Crystal record: Sc4NiIn3 (P4/mmm)

The starting structure is a calculated one from the Alexandria database (agm005989715).

The geometry is from r2SCAN (VASP, 450 eV cutoff) under symmetry constraints. Single-point runs followed with LDA (VASP). Values from PBEsol (GPAW) and SOGGA11 (VASP) follow a separate relaxation.

Computing times, on virtual CPUs of a shared Intel Xeon server
Method | k-points | One run
r2SCAN (VASP) | 11×11×2 | not given
r2SCAN (GPAW) | 11×11×2 | 5.5 min on 8 CPUs
PBEsol (GPAW) | 11×11×2 | 14 min on 8 CPUs
LDA (VASP) | 11×11×2 | not given
SOGGA11 (VASP) | 11×11×2 | not given
SCAN (VASP) | 11×11×2 | not given
One run is the wall time to compute the 8-atom cell from scratch, at fixed geometry with those k-points, plus any analysis of its bands, orbitals and charges, which differs between methods.

r2SCAN tends to overstate a metal's moments. SOGGA11 is a GGA of the Minnesota family, which keeps the gradient expansion to second order and was otherwise fitted to molecules. The density of states is a broadened average over interpolated bands, and can be 20% or more from the value at the Fermi level itself. The spins were started parallel.

The crystal is tetragonal, P4/mmm (No. 123), with a = 3.217 Å, c = 15.993 Å. Its sites are Sc 2g (0, 0, 0.0951), 2g (0, 0, 0.3651); Ni 1c (1/2, 1/2, 0); In 1d (1/2, 1/2, 1/2), 2h (1/2, 1/2, 0.2314).

Formation energy (eV/atom): r2SCAN gives −0.548, PBEsol gives −0.519, SOGGA11 gives −0.507
Spin moment per atom (μB): r2SCAN gives 0.12, PBEsol gives 0.00, LDA gives 0.00, SOGGA11 gives 0.09
Volume per atom (Å³): r2SCAN gives 20.69, PBEsol gives 19.94, SOGGA11 gives 22.26
Density of states within 0.4 eV of E_F (states/eV per atom): r2SCAN gives 0.58, PBEsol gives 0.76, LDA gives 0.81, SOGGA11 gives 0.73

It has no band gap in r2SCAN.